Relaxed structures: Ca2Au3Zn6

One point defect at a time was put into Ca2Au3Zn6: Zn vacancy (7-fold site); Zn-on-Au antisite; Au interstitial. The perfect cell has 33 atoms. Its lattice was held, and the atoms relaxed.

Ca2Au3Zn6 (P31m), relaxed in r2SCAN:
{"group": "P31m", "cell": {"a": 7.714, "c": 4.107}, "sites": [["Au", "3c", 0, 0.3943, 0.4994], ["Ca", "2b", "1/3", "2/3", 0], ["Zn", "3c", 0, 0.1887, 0.9998], ["Zn", "3c", 0, 0.727, 0.5007]]}

Ca2Au3Zn6 (P31m), relaxed in PBEsol:
{"group": "P31m", "cell": {"a": 7.65, "c": 4.083}, "sites": [["Au", "3c", 0, 0.6027, 0.5004], ["Ca", "2b", "1/3", "2/3", 0], ["Zn", "3c", 0, 0.2689, 0.4995], ["Zn", "3c", 0, 0.8101, 0.0001]]}

A neutral Zn vacancy (7-fold site) in Ca2Au3Zn6 (P31m), 33-atom cell, relaxed in r2SCAN:
32
Lattice="7.7141 0 4.1067 -3.8571 6.6806 4.1067 -3.8571 -6.6806 4.1067" pbc="T T T"
Au -1.533 -2.636 2.044
Au 2.991 0 2.045
Au -1.533 2.636 2.044
Ca -0.007 -4.449 4.114
Ca -3.855 -2.224 4.105
Zn -0.737 -1.252 4.089
Zn 1.457 0 4.127
Zn -0.737 1.252 4.089
Ca -3.855 2.224 4.105
Ca -0.007 4.449 4.114
Zn 1.056 -1.833 6.134
Zn 5.583 0 6.113
Zn 1.056 1.833 6.134
Zn -2.799 -4.821 6.182
Au 2.34 -4.06 6.168
Au -1.507 -2.618 6.162
Au -4.652 0 6.154
Zn -2.09 0 6.203
Au 3.026 0 6.176
Au -1.507 2.618 6.162
Au 2.34 4.06 6.168
Zn -2.799 4.821 6.182
Zn 3.145 -5.416 8.207
Ca 0.006 -4.461 8.204
Zn -0.726 -1.267 8.242
Zn -6.256 0 8.179
Zn 1.449 0 8.227
Zn -0.726 1.267 8.242
Ca 0.006 4.461 8.204
Zn 3.145 5.416 8.207
Zn 1.045 -1.812 10.27
Zn 1.045 1.812 10.27

A neutral Zn vacancy (7-fold site) in Ca2Au3Zn6 (P31m), 33-atom cell, relaxed in PBEsol:
32
Lattice="7.65 0 4.0828 -3.825 6.6251 4.0828 -3.825 -6.6251 4.0828" pbc="T T T"
Au -1.527 -2.628 2.03
Au 3.056 0 2.035
Au -1.527 2.628 2.03
Ca -0.009 -4.405 4.082
Ca 3.822 -2.215 4.087
Zn -0.729 -1.249 4.065
Zn 1.466 0 4.081
Zn -0.729 1.249 4.065
Ca 3.822 2.215 4.087
Ca -0.009 4.405 4.082
Zn -2.775 -4.823 6.141
Au 2.295 -4.025 6.137
Au -1.508 -2.615 6.124
Zn 1.032 -1.796 6.101
Au -4.602 0 6.119
Zn -2.049 0 6.148
Au 3.017 0 6.138
Zn 5.567 0 6.09
Zn 1.032 1.796 6.101
Au -1.508 2.615 6.124
Au 2.295 4.025 6.137
Zn -2.775 4.823 6.141
Zn 3.116 -5.368 8.157
Ca 3.824 -2.21 8.16
Zn -0.737 -1.26 8.196
Zn -6.184 0 8.159
Zn 1.438 0 8.176
Zn -0.737 1.26 8.196
Ca 3.824 2.21 8.16
Zn 3.116 5.368 8.157
Zn 1.021 -1.777 10.213
Zn 1.021 1.777 10.213

A neutral Zn-on-Au antisite in Ca2Au3Zn6 (P31m), 33-atom cell, relaxed in r2SCAN:
33
Lattice="7.7141 0 4.1067 -3.8571 6.6806 4.1067 -3.8571 -6.6806 4.1067" pbc="T T T"
Au -1.5 -2.639 2.046
Au -1.5 2.639 2.046
Zn 2.983 0 2.05
Ca 3.851 -2.25 4.138
Ca -3.847 -2.224 4.101
Zn -0.698 -1.256 4.097
Zn 1.503 0 4.067
Zn -0.698 1.256 4.097
Ca -3.847 2.224 4.101
Ca 3.851 2.25 4.138
Au -1.503 -2.632 6.15
Zn 5.608 0 6.148
Au -1.503 2.632 6.15
Zn -2.767 -4.867 6.15
Au 2.309 -4.06 6.171
Zn 1.054 -1.819 6.16
Au -4.685 0 6.151
Zn -2.114 0 6.17
Au 3.039 0 6.166
Zn 1.054 1.819 6.16
Au 2.309 4.06 6.171
Zn -2.767 4.867 6.15
Zn 3.14 -5.43 8.207
Ca -3.856 -2.237 8.187
Zn -0.752 -1.253 8.227
Zn 1.443 0 8.214
Zn -0.752 1.253 8.227
Ca -3.856 2.237 8.187
Zn 3.14 5.43 8.207
Zn -6.224 0 8.253
Zn 1.043 -1.826 10.286
Zn -2.213 0 10.276
Zn 1.043 1.826 10.286

A neutral Zn-on-Au antisite in Ca2Au3Zn6 (P31m), 33-atom cell, relaxed in PBEsol:
33
Lattice="7.65 0 4.0828 -3.825 6.6251 4.0828 -3.825 -6.6251 4.0828" pbc="T T T"
Au -1.503 -2.637 2.035
Zn 2.988 0 2.037
Au -1.503 2.637 2.035
Zn 1.497 0 4.043
Ca -3.815 -2.206 4.077
Ca 3.819 -2.231 4.114
Zn -0.699 -1.255 4.074
Zn -0.699 1.255 4.074
Ca -3.815 2.206 4.077
Ca 3.819 2.231 4.114
Zn -2.768 -4.853 6.113
Au 2.278 -4.004 6.135
Au -1.5 -2.633 6.116
Zn 1.029 -1.774 6.125
Au -4.618 0 6.119
Zn -2.059 0 6.128
Au 3.036 0 6.129
Zn 5.593 0 6.115
Zn 1.029 1.774 6.125
Au -1.5 2.633 6.116
Au 2.278 4.004 6.135
Zn -2.768 4.853 6.113
Ca -3.822 -2.218 8.138
Ca -3.822 2.218 8.138
Zn 3.107 -5.376 8.16
Zn -0.749 -1.251 8.18
Zn -6.165 0 8.201
Zn 1.443 0 8.169
Zn -0.749 1.251 8.18
Zn 3.107 5.376 8.16
Zn 1.018 -1.781 10.224
Zn -2.155 0 10.219
Zn 1.018 1.781 10.224

A neutral Au interstitial in Ca2Au3Zn6 (P31m), 33-atom cell, relaxed in r2SCAN:
34
Lattice="7.7141 0 4.1067 -3.8571 6.6806 4.1067 -3.8571 -6.6806 4.1067" pbc="T T T"
Au 3.045 0.058 2.006
Au -1.472 2.666 2.006
Au -1.524 -2.64 2.086
Ca 0.027 -4.431 4.103
Ca -3.851 -2.193 4.103
Zn -0.722 -1.25 4.071
Zn 1.447 0.031 4.061
Zn -0.697 1.269 4.061
Ca 3.654 -1.947 4.151
Ca -3.513 2.191 4.151
Zn 1.072 1.857 5.757
Zn -2.792 -4.835 6.109
Au -1.517 -2.627 6.118
Au 2.316 -4.019 6.177
Zn 1.038 -1.781 6.152
Au -4.638 -0.004 6.177
Zn -2.061 0.008 6.152
Zn 5.616 0.026 6.165
Au 3.035 0.082 6.206
Au -1.446 2.669 6.206
Au 2.35 4.07 6.164
Zn -2.785 4.877 6.165
Zn 3.075 -5.474 8.22
Ca 0.024 -4.427 8.18
Ca -3.846 -2.193 8.18
Zn -0.76 -1.317 8.22
Zn -6.278 -0.073 8.22
Au 1.408 2.438 8.207
Zn 3.103 5.375 8.247
Zn 1.444 -0.156 8.253
Zn -0.857 1.172 8.253
Zn 1.053 -1.834 10.289
Zn -2.115 -0.005 10.289
Zn 1.039 1.799 10.647

A neutral Au interstitial in Ca2Au3Zn6 (P31m), 33-atom cell, relaxed in PBEsol:
34
Lattice="7.65 0 4.0828 -3.825 6.6251 4.0828 -3.825 -6.6251 4.0828" pbc="T T T"
Au 3.044 0.056 1.99
Au -1.474 2.664 1.99
Au -1.523 -2.639 2.089
Zn 1.446 0.031 4.029
Zn -0.696 1.268 4.029
Ca 3.631 -1.913 4.14
Zn -0.718 -1.244 4.053
Ca -3.472 2.188 4.14
Zn 1.048 1.815 5.732
Zn -2.787 -4.828 6.061
Au 2.297 -3.97 6.138
Au -1.518 -2.63 6.074
Zn 1.019 -1.744 6.108
Au -4.587 0.004 6.138
Zn -2.019 0.011 6.108
Zn 5.588 0.022 6.139
Au 2.322 4.022 6.119
Zn -2.775 4.85 6.139
Au 3.021 0.105 6.18
Au -1.42 2.668 6.18
Ca 0.021 -4.388 8.127
Ca -3.811 -2.175 8.127
Zn 3.035 -5.433 8.177
Ca 3.825 -2.171 8.158
Zn -0.76 -1.316 8.159
Zn 1.432 -0.152 8.205
Zn -6.223 -0.088 8.177
Zn -0.847 1.164 8.205
Ca -3.793 2.227 8.158
Au 1.404 2.432 8.16
Zn 3.065 5.309 8.206
Zn 1.026 -1.791 10.23
Zn -2.064 -0.007 10.23
Zn 1.009 1.748 10.573
